Relaxed structures: Nb2Cr3Si

One point defect at a time was put into Nb2Cr3Si: Cr vacancy; Nb vacancy; Cr-on-Nb antisite. The perfect cell has 36 atoms. Its lattice was held, and the atoms relaxed.

A neutral Cr vacancy in Nb2Cr3Si (P63/mmc), 36-atom cell, relaxed in r2SCAN:
{"group": "Amm2", "cell": {"a": 8.121, "b": 14.494, "c": 8.368}, "sites": [["Cr", "2b", 0.5, 0, 0.4943], ["Cr", "4d", 0, 0.0773, 0.0741], ["Cr", "4d", 0, 0.0856, 0.584], ["Cr", "4d", 0, 0.1644, 0.3396], ["Cr", "4d", 0, 0.2478, 0.5811], ["Cr", "4e", 0.5, 0.0812, 0.2528], ["Cr", "4e", 0.5, 0.0855, 0.7512], ["Cr", "4e", 0.5, 0.1668, 0.9945], ["Cr", "4e", 0.5, 0.2471, 0.7511], ["Nb", "4c", 0.1857, 0, 0.3336], ["Nb", "4c", 0.3144, 0, 0.0013], ["Nb", "8f", 0.1873, 0.1697, 0.8342], ["Nb", "8f", 0.3149, 0.1664, 0.5001], ["Si", "4c", 0.2469, 0, 0.6689], ["Si", "8f", 0.2491, 0.1661, 0.1663]]}

A neutral Cr vacancy in Nb2Cr3Si (P63/mmc), 36-atom cell, relaxed in PBEsol:
{"group": "Amm2", "cell": {"a": 8.072, "b": 14.409, "c": 8.319}, "sites": [["Cr", "2a", 0, 0, 0.162], ["Cr", "4d", 0, 0.0813, 0.9198], ["Cr", "4d", 0, 0.0854, 0.418], ["Cr", "4d", 0, 0.1668, 0.6613], ["Cr", "4d", 0, 0.2471, 0.4178], ["Cr", "4e", 0.5, 0.0769, 0.7392], ["Cr", "4e", 0.5, 0.086, 0.2505], ["Cr", "4e", 0.5, 0.1641, 0.0053], ["Cr", "4e", 0.5, 0.2479, 0.2475], ["Nb", "4c", 0.1849, 0, 0.6681], ["Nb", "4c", 0.3142, 0, 0.0007], ["Nb", "8f", 0.1851, 0.1663, 0.1667], ["Nb", "8f", 0.3127, 0.1696, 0.5006], ["Si", "4c", 0.2545, 0, 0.3378], ["Si", "8f", 0.251, 0.166, 0.8329]]}

A neutral Nb vacancy in Nb2Cr3Si (P63/mmc), 36-atom cell, relaxed in r2SCAN:
{"group": "P31m", "cell": {"a": 8.368, "c": 8.121}, "sites": [["Cr", "3c", 0, 0.4928, 0.749], ["Cr", "3c", 0, 0.8388, 0.2525], ["Cr", "6d", 0.1609, 0.332, 0.7511], ["Cr", "6d", 0.1707, 0.6636, 0.2495], ["Nb", "1a", 0, 0, 0.5714], ["Nb", "2b", "1/3", "2/3", 0.563], ["Nb", "2b", "1/3", "2/3", 0.9358], ["Nb", "3c", 0, 0.3228, 0.0596], ["Nb", "3c", 0, 0.333, 0.4347], ["Si", "3c", 0, 0.6619, 0.0006], ["Si", "3c", 0, 0.6663, 0.5008]]}

A neutral Nb vacancy in Nb2Cr3Si (P63/mmc), 36-atom cell, relaxed in PBEsol:
{"group": "P31m", "cell": {"a": 8.319, "c": 8.072}, "sites": [["Cr", "3c", 0, 0.1607, 0.2522], ["Cr", "3c", 0, 0.5067, 0.7494], ["Cr", "6d", 0.1609, 0.8291, 0.7509], ["Cr", "6d", 0.1705, 0.5068, 0.2494], ["Nb", "1a", 0, 0, 0.5713], ["Nb", "2b", "1/3", "2/3", 0.5635], ["Nb", "2b", "1/3", "2/3", 0.9358], ["Nb", "3c", 0, 0.6668, 0.4349], ["Nb", "3c", 0, 0.6749, 0.0603], ["Si", "3c", 0, 0.3338, 0.5005], ["Si", "3c", 0, 0.3364, 0.0003]]}

A neutral Cr-on-Nb antisite in Nb2Cr3Si (P63/mmc), 36-atom cell, relaxed in r2SCAN:
{"group": "P31m", "cell": {"a": 8.368, "c": 8.121}, "sites": [["Cr", "1a", 0, 0, 0.9347], ["Cr", "3c", 0, 0.4943, 0.75], ["Cr", "3c", 0, 0.8392, 0.2482], ["Cr", "6d", 0.1596, 0.3305, 0.7517], ["Cr", "6d", 0.1722, 0.6664, 0.2496], ["Nb", "1a", 0, 0, 0.5676], ["Nb", "2b", "1/3", "2/3", 0.5651], ["Nb", "2b", "1/3", "2/3", 0.9354], ["Nb", "3c", 0, 0.3272, 0.0629], ["Nb", "3c", 0, 0.3325, 0.4349], ["Si", "3c", 0, 0.6671, 0.5004], ["Si", "3c", 0, 0.6672, 0.0001]]}

A neutral Cr-on-Nb antisite in Nb2Cr3Si (P63/mmc), 36-atom cell, relaxed in PBEsol:
{"group": "P31m", "cell": {"a": 8.319, "c": 8.072}, "sites": [["Cr", "1a", 0, 0, 0.9359], ["Cr", "3c", 0, 0.1606, 0.2481], ["Cr", "3c", 0, 0.5055, 0.75], ["Cr", "6d", 0.1596, 0.829, 0.7516], ["Cr", "6d", 0.1721, 0.5057, 0.2495], ["Nb", "1a", 0, 0, 0.5683], ["Nb", "2b", "1/3", "2/3", 0.5651], ["Nb", "2b", "1/3", "2/3", 0.9353], ["Nb", "3c", 0, 0.6673, 0.435], ["Nb", "3c", 0, 0.672, 0.0629], ["Si", "3c", 0, 0.3322, 0.9999], ["Si", "3c", 0, 0.3328, 0.5003]]}
